BaLaRu2O6 (Fm-3m)

The starting structure is that of BaLaFe2O6 (Fm-3m), with Fe replaced by Ru.

How was it computed?
The geometry is from PBE (VASP, 520 eV cutoff) under symmetry constraints. Single-point runs followed with PBEsol (our DFT code). Values from the machine-learned potential SevenNet-l3i5 follow a separate relaxation.

Computing times, on virtual CPUs of a shared Intel Xeon (Granite Rapids) server
Method | k-points | One run
PBE (VASP) | 8×8×8 | not given
PBEsol (our DFT code) | 8×8×8 | 67 s on 1 CPU
HSE06 (our DFT code) | 4×4×4 | 3.9 min on 2 CPUs
SevenNet-l3i5 | n/a | 1.1 s on 1 CPU
One run is the wall time to compute the 10-atom cell from scratch, at fixed geometry with those k-points, plus any analysis of its bands, orbitals and charges, which differs between methods.

A machine-learned potential finds that this structure, once disturbed, distorts and gains at least 68 meV per atom. The density of states is a broadened average over interpolated bands, and can be 20% or more from the value at the Fermi level itself. The spins were started parallel, and another order may lie lower.

What does the calculation predict?
Formation energy (eV/atom): PBE gives −1.886, SevenNet-l3i5 gives −1.836
Spin moment per atom (μB): PBE gives 0.31, PBEsol gives 0.28
Volume per atom (Å³): PBE gives 12.91, SevenNet-l3i5 gives 13.09
Bulk modulus (GPa): SevenNet-l3i5 gives 171
Density of states at E_F (states/eV per atom): PBE gives 0.58, PBEsol gives 0.64

It has no band gap in PBE, and the states at the Fermi level are mainly Ru d and O p.

What is known of its stability?
At 0 K, SevenNet-l3i5 finds it unstable, with imaginary vibration at the zone centre (down to 234i cm⁻¹).

Where are the atoms?
The crystal is cubic, Fm-3m (No. 225), with a = 8.022 Å. Its sites are O 24d (0, 1/4, 1/4); Ru 8c (1/4, 1/4, 1/4); Ba 4b (0, 0, 1/2); La 4a (0, 0, 0).